Relaxed structures: KPdAu3C6N6

In KPdAu3C6N6, every K atom was replaced by Li, Na, Rb or Cs. Each began in the structure of KPdAu3C6N6, and the atoms and the lattice relaxed within its symmetry.

KPdAu3C6N6 (P312), relaxed in PBEsol (VASP):
{"group": "P312", "cell": {"a": 6.589, "c": 8.044}, "sites": [["Au", "3k", 0.3428, 0.1714, 0.5], ["C", "6l", 0.34, 0.0168, 0.2902], ["K", "1a", 0, 0, 0], ["N", "6l", 0.0748, 0.4087, 0.1637], ["Pd", "1c", "1/3", "2/3", 0]]}

LiPdAu3C6N6 (P312), unstable to distortion according to a learned potential, relaxed in PBEsol (VASP):
{"group": "P312", "cell": {"a": 6.048, "c": 8.205}, "sites": [["Au", "3k", 0.336, 0.168, 0.5], ["C", "6l", 0.3291, 0.0345, 0.2798], ["Li", "1a", 0, 0, 0], ["N", "6l", 0.0516, 0.3651, 0.1491], ["Pd", "1c", "1/3", "2/3", 0]]}

NaPdAu3C6N6 (P312), relaxed in PBEsol (VASP):
{"group": "P312", "cell": {"a": 6.239, "c": 8.184}, "sites": [["Au", "3k", 0.337, 0.1685, 0.5], ["C", "6l", 0.3326, 0.0268, 0.2841], ["N", "6l", 0.0615, 0.3841, 0.1556], ["Na", "1a", 0, 0, 0], ["Pd", "1c", "1/3", "2/3", 0]]}

RbPdAu3C6N6 (P312), relaxed in PBEsol (VASP):
{"group": "P312", "cell": {"a": 6.89, "c": 7.844}, "sites": [["Au", "3k", 0.3578, 0.1789, 0.5], ["C", "6l", 0.3485, 0.0136, 0.2932], ["N", "6l", 0.0846, 0.4208, 0.1676], ["Pd", "1c", "1/3", "2/3", 0], ["Rb", "1a", 0, 0, 0]]}

CsPdAu3C6N6 (P312), relaxed in PBEsol (VASP):
{"group": "P312", "cell": {"a": 7.356, "c": 7.461}, "sites": [["Au", "3k", 0.3804, 0.1902, 0.5], ["C", "6l", 0.3618, 0.0115, 0.297], ["Cs", "1a", 0, 0, 0], ["N", "6l", 0.0973, 0.4352, 0.1738], ["Pd", "1c", "1/3", "2/3", 0]]}

RbPdAu3C6N6 (P312), held on the lattice of KPdAu3C6N6, relaxed in r2SCAN (VASP):
{"group": "P312", "cell": {"a": 6.706, "c": 8.049}, "sites": [["Au", "3k", 0.342, 0.171, 0.5], ["C", "6l", 0.3445, 0.0159, 0.2923], ["N", "6l", 0.0724, 0.418, 0.1676], ["Pd", "1c", "1/3", "2/3", 0], ["Rb", "1a", 0, 0, 0]]}

RbPdAu3C6N6 (P312), held on the lattice of KPdAu3C6N6, relaxed in PBEsol (VASP):
{"group": "P312", "cell": {"a": 6.591, "c": 8.043}, "sites": [["Au", "3k", 0.3431, 0.1716, 0.5], ["C", "6l", 0.3449, 0.0154, 0.2926], ["N", "6l", 0.0734, 0.4185, 0.1663], ["Pd", "1c", "1/3", "2/3", 0], ["Rb", "1a", 0, 0, 0]]}
